Orthorhombic MgDy3Ni3 from first principles

The starting structure is that of Ca3Au3In (Pnma), with Ca replaced by Dy, Au replaced by Ni, and In replaced by Mg.

Method
VASP relaxed the atoms and the lattice in PBE, with PBE PAW potentials (Mg, Ni_pv, Dy_3), a 520 eV cutoff, Gaussian smearing of 0.1 eV and 2×7×3 k-points along the computed cell's own vectors. The spins are collinear and spin–orbit coupling is left out, so no moment has an orbital part. An atom's moment is the part within a sphere round it, so the atoms' moments needn't add up to the cell's.

Computing times, on virtual CPUs of a shared Intel Xeon server
Method | k-points | Work | Runs | Total CPU time
PBE (VASP) | 2×7×3 | 1 cell of 28 atoms, relaxed | 5 | 11 h
A total includes any relaxation, mostly from another method's geometry, and further runs for band edges, spin states, other properties or references, whose cells and meshes can differ.

The 4f electrons of Dy are frozen in the core, as in Dy³⁺, so no computed moment includes theirs. By Hund's rules the free ion has 10 μB, from spin and orbit together, and a crystal's field can lower that. The PBE formation energy is against the pure elements, each relaxed by the same method, and has no fitted corrections. In a test on known compounds, such values lay typically 0.05 eV per atom from measured enthalpies, and over 0.18 in one case of ten. It doesn't show whether the crystal is stable against other compounds.

Results
Net spin moment of the 28-atom cell, without the 4f electrons of Dy: PBE gives 0.00 μB
Formation energy: PBE gives −0.400 eV/atom
Volume: PBE gives 20.03 Å³ per atom

In PBE the state given has no atom with a moment of 0.1 μB or more, and no gap or one of under 0.1 eV. Its spins started with sizes of 1.5 μB on Ni. The crystal was first relaxed from a start with parallel spins, and two other patterns of signs were then tried at that geometry. Both ended with much the same moments as the first. An order that wasn't tried may lie lower. The relaxation kept the symmetry of the atoms and their starting spins. Any distortions of under 0.02 Å were then averaged out.

Structure
The crystal is orthorhombic (Pnma). Its 28-atom cell in JSON:
{"lattice_angstrom": [[15.5953, 0.0, 0.0], [0.0, 4.0511, 0.0], [0.0, 0.0, 8.8782]], "species": ["Mg", "Mg", "Mg", "Mg", "Ni", "Ni", "Ni", "Ni", "Ni", "Ni", "Ni", "Ni", "Ni", "Ni", "Ni", "Ni", "Dy", "Dy", "Dy", "Dy", "Dy", "Dy", "Dy", "Dy", "Dy", "Dy", "Dy", "Dy"], "fractional": [[0.8016, 0.75, 0.6363], [0.1984, 0.25, 0.3637], [0.6984, 0.25, 0.1363], [0.3016, 0.75, 0.8637], [0.2361, 0.75, 0.1646], [0.0397, 0.25, 0.4755], [0.7361, 0.75, 0.3354], [0.9719, 0.25, 0.0715], [0.5397, 0.25, 0.0245], [0.7639, 0.25, 0.8354], [0.9603, 0.75, 0.5245], [0.5281, 0.75, 0.5715], [0.4603, 0.75, 0.9755], [0.2639, 0.25, 0.6646], [0.4719, 0.25, 0.4285], [0.0281, 0.75, 0.9285], [0.8474, 0.75, 0.0221], [0.3474, 0.75, 0.4779], [0.1526, 0.25, 0.9779], [0.5489, 0.75, 0.2512], [0.9511, 0.25, 0.7512], [0.0489, 0.75, 0.2488], [0.3672, 0.25, 0.1366], [0.4511, 0.25, 0.7488], [0.6328, 0.75, 0.8634], [0.1328, 0.75, 0.6365], [0.8672, 0.25, 0.3634], [0.6526, 0.25, 0.5221]]}

Spin moments in μB, without the 4f electrons of Dy, in the same order of atoms:
PBE: 0.00 0.00 0.00 0.00 0.00 0.00 0.00 0.00 0.00 0.00 0.00 0.00 0.00 0.00 0.00 0.00 0.00 0.00 0.00 0.00 0.00 0.00 0.00 0.00 0.00 0.00 0.00 0.00